Relaxed structures: CdSnS2

In CdSnS2, every Sn atom was replaced by Ge or Pb. Each began in the structure of CdSnS2, and the atoms and the lattice relaxed within its symmetry.

CdGeS2 (I4/mcm), unstable to distortion according to a learned potential, relaxed in PBEsol (GPAW) (doubtful):
{"group": "I4/mcm", "cell": {"a": 8.305, "c": 5.795}, "sites": [["Cd", "4a", 0, 0, 0.25], ["Ge", "4b", 0, 0.5, 0.25], ["S", "8h", 0.1494, 0.3506, 0]]}

CdPbS2 (P4/mmm), unstable to distortion according to a learned potential, relaxed in PBEsol (GPAW):
{"group": "P4/mmm", "cell": {"a": 4.891, "c": 3.464}, "sites": [["Cd", "1b", 0, 0, 0.5], ["Pb", "1d", 0.5, 0.5, 0.5], ["S", "2f", 0, 0.5, 0]]}

CdGeS2 (I4/mcm), held on the lattice of CdSnS2, relaxed in PBEsol (GPAW) (doubtful):
{"group": "I4/mcm", "cell": {"a": 8.308, "c": 6.341}, "sites": [["Cd", "4a", 0, 0, 0.25], ["Ge", "4b", 0, 0.5, 0.25], ["S", "8h", 0.1434, 0.3566, 0]]}
